Co2PtSiO4 (Fmm2)

This crystal was derived from Co2NiSiO4 (Fmm2) by replacing Ni by Pt.

How was it computed?
Structure relaxed by HSE06 in the program VASP. Relaxed separately: r2SCAN (VASP) and the machine-learned potential PET-OMat-S.

Computing times, on virtual CPUs of a shared Intel Xeon server
Method | k-points | One run
HSE06 (VASP) | 3×3×3 | 11 min on 16 CPUs
r2SCAN (VASP) | 10×10×10 | 6.8 min on 16 CPUs
OFR2 (VASP) | 10×10×10 | 3.5 min on 12 CPUs
PET-OMat-S | n/a | under 1 s on 1 CPU
One run is the wall time to compute the 8-atom cell from scratch, at fixed geometry with those k-points, plus any analysis of its bands, orbitals and charges, which differs between methods. Semilocal runs correct the energies, forces and stresses of HSE06 (VASP) for a coarse k-mesh, and a single run's time leaves them out.

Spin-orbit coupling is left out of the properties listed below, though the crystal holds Pt. The HSE06 k-mesh is coarse, which can put its gap about 0.1 eV off. Bulk Co2PtSiO4 was computed with parallel spins. At its relaxed geometry under PBEsol, one antiparallel start ends about 65 meV per magnetic atom higher, and no other order was tried.

What does the calculation predict?
Property | Method and value
Band gap (eV) | HSE06 gives 1.97, r2SCAN gives 0.83
Formation energy (eV/atom) | HSE06 gives −1.594, r2SCAN gives −1.380
Spin moment per atom (μB) | HSE06 gives 0.75, r2SCAN gives 0.75
Volume per atom (Å³) | HSE06 gives 12.20, r2SCAN gives 12.02, PET-OMat-S gives 12.50
Bulk modulus (GPa) | PET-OMat-S gives 116
Harmonic-mean electron mass (m_e) | r2SCAN gives 2.006

PBEsol in the program GPAW disagrees on the band gap, giving 0.00 eV. Local-orbital optB88-vdW in the program SIESTA disagrees on the band gap, giving 0.02 eV.

What is known of its stability?
At 0 K, PET-OMat-S finds no imaginary vibration in a supercell of 64 atoms.

Where are the atoms?
The crystal is orthorhombic (Fmm2). Its primitive cell in POSCAR format:
Co2PtSiO4
1.0
0 3.2127 4.5036
3.3735 0 4.5036
3.3735 3.2127 0
O Si Co Pt
4 1 2 1
Direct
0.6229 0.2434 0.7566
0.2434 0.6229 0.3771
0.8569 0.4661 0.1431
0.4661 0.8569 0.5339
0.5563 0.5563 0.4437
0.3011 0.3011 0.1989
0.8011 0.8011 0.6989
0.9667 0.9667 0.0333